Crystal record: V2CuNi5 (Cmmm)

V2CuNi5 was derived from VNi3 (I4/mmm) by replacing 16.7% of the Ni by Cu in an ordered pattern.

The geometry is from r2SCAN (VASP, 500 eV cutoff) under symmetry constraints. Values from the machine-learned potential SevenNet-l3i5 follow a separate relaxation.

Computing times, on virtual CPUs of a shared Intel Xeon server
Method | k-points | One run
r2SCAN (VASP) | 10×10×8 | not given
r2SCAN (GPAW) | 10×10×8 | 7.2 min on 8 CPUs
TM (VASP) | 10×10×8 | not given
SevenNet-l3i5 | n/a | under 1 s on 1 CPU
One run is the wall time to compute the 8-atom cell from scratch, at fixed geometry with those k-points, plus any analysis of its bands, orbitals and charges, which differs between methods.

The properties listed below are for a state with no moment on Ni. The density of states is a broadened average over interpolated bands, and can be 20% or more from the value at the Fermi level itself.

{"space_group": "Cmmm (No. 65)", "abc_angstrom": [4.992, 7.069, 5], "angles": [90, 90, 90], "sites": [["V", "2a", 0, 0, 0], ["V", "2c", 0, 0.5, 0.5], ["Cu", "2b", 0, 0.5, 0], ["Ni", "2d", 0, 0, 0.5], ["Ni", "8m", 0.25, 0.25, 0.2505]]}

Method | Formation energy (eV/atom) | Volume per atom (Å³) | Bulk modulus (GPa) | Density of states within 0.4 eV of E_F (states/eV per atom)
r2SCAN | −0.167 | 11.03 | n/a | 0.77
SevenNet-l3i5 | −0.183 | 11.22 | 203 | n/a

It has no band gap in r2SCAN, and the states at the Fermi level are mainly V d and Ni d.

At 0 K, SevenNet-l3i5 finds no imaginary vibration in a supercell of 64 atoms.